Monoclinic RbMnSe2 from first principles

This crystal was modelled from RbFeSe2 (C2/c) by replacing Fe by Mn.

Method
VASP relaxed the cell in PBEsol, with PBE PAW potentials (Mn_pv, Se, Rb_sv), a 500 eV cutoff, Gaussian smearing of 0.1 eV. That geometry also served for r2SCAN (VASP). A copy was also relaxed with the machine-learned potential SevenNet-0.

Computing times, on virtual CPUs of a shared Intel Xeon server
Method | k-points | One run
PBEsol (VASP) | 6×4×3 | not given
r2SCAN (VASP) | 6×4×3 | not given
HSE06 (VASP) | 3×3×2 | not given
SevenNet-0 | n/a | under 1 s on 1 CPU
PBEsol+DMFT (w2dynamics) | 6×6×6 | 12 min on 8 CPUs
One run is the wall time to compute the 16-atom cell from scratch, at fixed geometry with those k-points, plus any analysis of its bands, orbitals and charges, which differs between methods. DMFT's k-points and times are for primitive cells, which can have fewer atoms, and one run covers its bands and all the iterations of its loop.

The formation energy's elemental references include antiferromagnetic fcc Mn. The density of states is a broadened average over interpolated bands, and can be 20% or more from the value at the Fermi level itself. Bulk RbMnSe2 was computed with one antiparallel order, which can lower its symmetry. At its relaxed geometry under PBEsol, the parallel order ends about 205 meV per magnetic atom higher, and no other order was tried.

Structure
Monoclinic, C2/c (No. 15), with a = 7.606 Å, b = 11.456 Å, c = 5.649 Å, β = 111.2°
Mn 4e (0, 0.4980, 1/4)
Se 8f (0.296, 0.1011, 0.397)
Rb 4e (0, 0.1458, 3/4)

Stability
At 0 K, SevenNet-0 finds no imaginary vibration in a supercell of 64 atoms.

Properties
Property | PBEsol | SevenNet-0 | r2SCAN
Formation energy (eV/atom) | −0.745 | −0.781 | n/a
Volume per atom (Å³) | 28.68 | 31.80 | n/a
Bulk modulus (GPa) | n/a | 10 | n/a
Density of states within 0.4 eV of E_F (states/eV per atom) | 0.63 | n/a | 0.50

It has no band gap in PBEsol, and the states at the Fermi level are mainly Mn d and Se p. Dynamical mean-field theory (PBEsol+DMFT in w2dynamics; U = 6 eV and J = 0.76 eV on Mn d; a static U of 3 eV on Se p) describes the paramagnet at 600 K. Such results depend on U and J, and some true Mott insulators stay metals. The paramagnet is a bad metal, in which d electrons of Mn scatter too strongly to form quasiparticles, so it has no mass enhancement. It has unscreened d moments of up to 3.8 μB.

Experiment
A sample of this composition has been made, with a cell that fits I-4m2 (quoted by Materials Cloud (n.d.)).